Orthorhombic BaCuAs from first principles

The starting structure is a calculated one from the Alexandria database (agm003060989).

We optimised the atoms and lattice with plane-wave r2SCAN in VASP, keeping the symmetry. We then ran the hybrid HSE06 (VASP) on the result. For comparison we relaxed it with PBEsol (GPAW) and the machine-learned potential PET-MAD-S 1.6.

Computing times, on virtual CPUs of a shared Intel Xeon server
Method | k-points | One run
r2SCAN (VASP) | 9×9×8 | not given
r2SCAN (GPAW) | 9×9×8 | 7 min on 8 CPUs
PBEsol (GPAW) | 9×9×8 | 3.6 min on 4 CPUs
r2SCAN-L (VASP) | 9×9×8 | not given
HSE06 (VASP) | 5×5×5 | not given
PET-MAD-S 1.6 | n/a | under 1 s on 1 CPU
One run is the wall time to compute the 6-atom cell from scratch, at fixed geometry with those k-points, plus any analysis of its bands, orbitals and charges, which differs between methods.

The density of states is a broadened average over interpolated bands, and can be 20% or more from the value at the Fermi level itself.

Property | Method and value
Band gap (eV) | r2SCAN gives 0.10, HSE06 gives 0.42, PBEsol gives 0.00
Formation energy (eV/atom) | r2SCAN gives −0.887, PBEsol gives −0.686, PET-MAD-S 1.6 gives −0.895
Volume per atom (Å³) | r2SCAN gives 29.56, PBEsol gives 28.72, PET-MAD-S 1.6 gives 29.20
Bulk modulus (GPa) | PET-MAD-S 1.6 gives 42
Density of states within 0.4 eV of E_F (states/eV per atom) | PBEsol gives 0.11

A sample of this composition has been made, with a cell that fits P63/mmc (Mewis, 1979).

At 0 K, PET-MAD-S 1.6 finds no imaginary vibration in a supercell of 48 atoms.

The crystal is orthorhombic (Cmcm). Its primitive cell in POSCAR format:
BaCuAs
1.0
2.4487 -7.3497 0
2.4487 7.3497 0
0 0 4.9281
Cu As Ba
2 2 2
Direct
0 0 0.5
0 0 0
0.8669 0.1331 0.75
0.1331 0.8669 0.25
0.6437 0.3563 0.75
0.3563 0.6437 0.25